Relaxed structures: Ru2Al3

One point defect at a time was put into Ru2Al3: Al vacancy (next to 6 Al and 8 Ru); Al vacancy (next to 9 Al and 5 Ru). The perfect cell has 45 atoms. Its lattice was held, and the atoms relaxed.

A neutral Al vacancy (next to 6 Al and 8 Ru) in Ru2Al3 (I4/mmm), 45-atom cell, relaxed in r2SCAN (our DFT code):
{"group": "I4/mmm", "cell": {"a": 9.225, "c": 14.295}, "sites": [["Al", "4e", 0, 0, 0.1881], ["Al", "8h", 0.1652, 0.1652, 0.5], ["Al", "8i", 0, 0.333, 0], ["Al", "16m", 0.1675, 0.1675, 0.3062], ["Al", "16n", 0, 0.3328, 0.1934], ["Ru", "4e", 0, 0, 0.3936], ["Ru", "16m", 0.1674, 0.1674, 0.1049], ["Ru", "16n", 0, 0.3332, 0.3939]]}

A neutral Al vacancy (next to 6 Al and 8 Ru) in Ru2Al3 (I4/mmm), 45-atom cell, relaxed in PBEsol (Quantum ESPRESSO):
{"group": "I4/mmm", "cell": {"a": 9.214, "c": 14.258}, "sites": [["Al", "4e", 0, 0, 0.1869], ["Al", "8h", 0.1652, 0.1652, 0.5], ["Al", "8i", 0, 0.3324, 0], ["Al", "16m", 0.1672, 0.1672, 0.306], ["Al", "16n", 0, 0.3328, 0.1934], ["Ru", "4e", 0, 0, 0.394], ["Ru", "16m", 0.1677, 0.1677, 0.1045], ["Ru", "16n", 0, 0.3332, 0.3941]]}

A neutral Al vacancy (next to 9 Al and 5 Ru) in Ru2Al3 (I4/mmm), 45-atom cell, relaxed in r2SCAN (our DFT code):
{"group": "I4mm", "cell": {"a": 9.225, "c": 14.295}, "sites": [["Al", "2a", 0, 0, 0.803], ["Al", "2a", 0, 0, 0.9983], ["Al", "8c", 0.1555, 0.1555, 0.3036], ["Al", "8c", 0.1705, 0.1705, 0.6957], ["Al", "8c", 0.1734, 0.1734, 0.5028], ["Al", "8d", 0, 0.3317, 0.1926], ["Al", "8d", 0, 0.3335, 0.9986], ["Al", "8d", 0, 0.335, 0.8054], ["Ru", "2a", 0, 0, 0.4112], ["Ru", "2a", 0, 0, 0.6107], ["Ru", "8c", 0.1623, 0.1623, 0.1056], ["Ru", "8c", 0.1684, 0.1684, 0.8911], ["Ru", "8d", 0, 0.3305, 0.3941], ["Ru", "8d", 0, 0.334, 0.6063]]}

A neutral Al vacancy (next to 9 Al and 5 Ru) in Ru2Al3 (I4/mmm), 45-atom cell, relaxed in PBEsol (Quantum ESPRESSO):
{"group": "I4mm", "cell": {"a": 9.214, "c": 14.258}, "sites": [["Al", "2a", 0, 0, 0.803], ["Al", "2a", 0, 0, 0.9981], ["Al", "8c", 0.1548, 0.1548, 0.3033], ["Al", "8c", 0.1707, 0.1707, 0.6958], ["Al", "8c", 0.1733, 0.1733, 0.5029], ["Al", "8d", 0, 0.3316, 0.1927], ["Al", "8d", 0, 0.3333, 0.9986], ["Al", "8d", 0, 0.3352, 0.8054], ["Ru", "2a", 0, 0, 0.4121], ["Ru", "2a", 0, 0, 0.6106], ["Ru", "8c", 0.1618, 0.1618, 0.1055], ["Ru", "8c", 0.1687, 0.1687, 0.8911], ["Ru", "8d", 0, 0.3303, 0.3943], ["Ru", "8d", 0, 0.3341, 0.6062]]}
